ZrNi3C4 (P63/m)

The starting structure is that of ZrIr3B4 (P63/m), with Ir replaced by Ni, and B replaced by C.

VASP relaxed the atoms and the lattice in PBE, with PBE PAW potentials (C, Ni_pv, Zr_sv), a 520 eV cutoff, Gaussian smearing of 0.1 eV and 4×4×10 k-points along the computed cell's own vectors. The spins are collinear and spin–orbit coupling is left out, so no moment has an orbital part. An atom's moment is the part within a sphere round it, so the atoms' moments needn't add up to the cell's.

Computing times, on virtual CPUs of a shared Intel Xeon server
Method | k-points | Work | Runs | Total CPU time
PBE (VASP) | 4×4×10 | 1 cell of 16 atoms, relaxed | 5 | 70 min
A total includes any relaxation, mostly from another method's geometry, and further runs for band edges, spin states, other properties or references, whose cells and meshes can differ.

A machine-learned potential finds that the relaxed structure, once disturbed, distorts and gains about 135 meV per atom or more. The atoms moved far, or the cell changed much in shape, as it relaxed. So its bonds may not be those of the starting structure. The PBE formation energy is against the pure elements, each relaxed by the same method, and has no fitted corrections. In a test on known compounds, such values lay typically 0.05 eV per atom from measured enthalpies, and over 0.18 in one case of ten.

The crystal is hexagonal (P63/m). Its 16-atom cell in JSON:
{"lattice_angstrom": [[7.9842, 0.0, 0.0], [-3.9921, 6.9145, 0.0], [0.0, 0.0, 2.7079]], "species": ["C", "C", "C", "C", "C", "C", "C", "C", "Ni", "Ni", "Ni", "Ni", "Ni", "Ni", "Zr", "Zr"], "fractional": [[0.9485, 0.4946, 0.25], [0.5054, 0.454, 0.25], [0.546, 0.0515, 0.25], [0.0515, 0.5054, 0.75], [0.4946, 0.546, 0.75], [0.454, 0.9485, 0.75], [0.0, 0.0, 0.0], [0.0, 0.0, 0.5], [0.7299, 0.7286, 0.25], [0.2714, 0.0013, 0.25], [0.9987, 0.2701, 0.25], [0.2701, 0.2714, 0.75], [0.7286, 0.9987, 0.75], [0.0013, 0.7299, 0.75], [0.6667, 0.3333, 0.75], [0.3333, 0.6667, 0.25]]}

Spin moments in μB, in the same order of atoms:
PBE: 0.00 0.00 0.00 0.00 0.00 0.00 0.00 0.00 0.00 0.00 0.00 0.00 0.00 0.00 0.00 0.00

Property | Method and value
Net spin moment of the 16-atom cell | PBE gives 0.00 μB
Formation energy | PBE gives 0.516 eV/atom
Volume | PBE gives 9.34 Å³ per atom

In PBE the state given has no atom with a moment of 0.1 μB or more, and no gap or one of under 0.1 eV. Its spins started with sizes of 1.5 μB on Ni. The crystal was first relaxed from a start with parallel spins, and two other patterns of signs were then tried at that geometry. Both ended with much the same moments as the first. An order that wasn't tried may lie lower. The relaxation kept the symmetry of the atoms and their starting spins. Any distortions of under 0.02 Å were then averaged out.

As the formation energy is positive, the crystal is unstable against its elements in this method.